Relaxed structures: MnFeTi2O6

Hydrostatic pressure was applied to MnFeTi2O6. The atoms and the lattice relaxed at each pressure.

MnFeTi2O6 (R3), at 1.5 GPa, spin-polarized, relaxed in PBEsol:
{"group": "R3", "cell": {"a": 5.023, "c": 13.784}, "sites": [["Fe", "3a", 0, 0, 0.9984], ["Mn", "3a", 0, 0, 0.5005], ["O", "9b", 0.0135, 0.647, 0.5608], ["O", "9b", 0.0152, 0.3688, 0.0618], ["Ti", "3a", 0, 0, 0.2934], ["Ti", "3a", 0, 0, 0.7938]]}

MnFeTi2O6 (R3), at 3 GPa, spin-polarized, relaxed in PBEsol:
{"group": "R3", "cell": {"a": 5.009, "c": 13.751}, "sites": [["Fe", "3a", 0, 0, 0.9983], ["Mn", "3a", 0, 0, 0.5002], ["O", "9b", 0.0136, 0.6481, 0.5608], ["O", "9b", 0.0156, 0.3685, 0.0619], ["Ti", "3a", 0, 0, 0.2936], ["Ti", "3a", 0, 0, 0.7941]]}

MnFeTi2O6 (R3), at 4.5 GPa, spin-polarized, relaxed in PBEsol:
{"group": "R3", "cell": {"a": 4.996, "c": 13.72}, "sites": [["Fe", "3a", 0, 0, 0.9981], ["Mn", "3a", 0, 0, 0.4998], ["O", "9b", 0.0138, 0.6493, 0.5607], ["O", "9b", 0.0159, 0.3682, 0.0619], ["Ti", "3a", 0, 0, 0.2938], ["Ti", "3a", 0, 0, 0.7944]]}
